Relaxed structures: LaB4C2

In LaB4C2, one C atom in 8 was replaced by S or Cl. All runs used one cell of 28 atoms, in which the atoms and the lattice relaxed.

S substituting for C in LaB4C2 (Amm2), 1 in 8, relaxed in PBE (VASP):
28
Lattice="3.935 0.7187 -5.6958 -3.935 0.7187 -5.6958 3.935 6.9337 -0.7639" pbc="T T T"
La 3.861 7.988 -11.648
B 1.967 5.795 -11.056
S 1.967 2.909 -10.039
C 1.967 6.423 -9.623
B 2.903 7.576 -8.907
B 4.656 7.67 -8.849
B 1.967 6.516 -7.961
B 5.902 6.749 -7.969
B 1.967 1.769 -7.535
C 1.967 3.153 -6.896
C 1.967 5.55 -6.764
C 5.902 5.68 -6.834
B -0.838 4.385 -6.566
B 4.773 4.385 -6.566
B 0.862 4.307 -6.473
B 3.073 4.307 -6.473
La 4.009 7.269 -5.952
B -1.967 3.348 -5.737
B 1.967 3.28 -5.344
B 1.967 5.139 -5.234
C 1.967 2.152 -4.277
C 1.967 6.037 -3.93
La 0.071 4.12 -3.387
La 3.864 4.12 -3.387
B 4.967 6.858 -3.212
B 3.214 6.952 -3.154
B 1.967 1.672 -2.83
C 1.967 2.603 -1.562

Cl substituting for C in LaB4C2 (Amm2), 1 in 8, relaxed in PBE (VASP):
28
Lattice="3.9483 0.6971 -5.6801 -3.9483 0.6971 -5.6801 3.9483 6.9189 -0.7438" pbc="T T T"
La 3.842 7.877 -11.6
B 1.974 5.739 -10.991
Cl 1.974 2.855 -10.011
C 1.974 6.37 -9.566
B 2.918 7.549 -8.869
B 4.673 7.641 -8.819
B 1.974 6.494 -7.923
B 5.923 6.718 -7.934
B 1.974 1.745 -7.514
C 1.974 3.149 -6.906
C 5.923 5.63 -6.797
C 1.974 5.537 -6.724
B -0.835 4.343 -6.521
B 0.869 4.283 -6.45
B 3.079 4.283 -6.45
B 4.783 4.343 -6.521
La 4.055 7.18 -5.919
B -1.974 3.327 -5.725
B 1.974 3.251 -5.335
B 1.974 5.119 -5.209
C 1.974 2.135 -4.274
C 1.974 6.014 -3.904
La 0.116 4.136 -3.356
La 3.833 4.136 -3.356
B 4.979 6.852 -3.189
B 3.223 6.944 -3.138
B 1.974 1.632 -2.824
C 1.974 2.555 -1.543
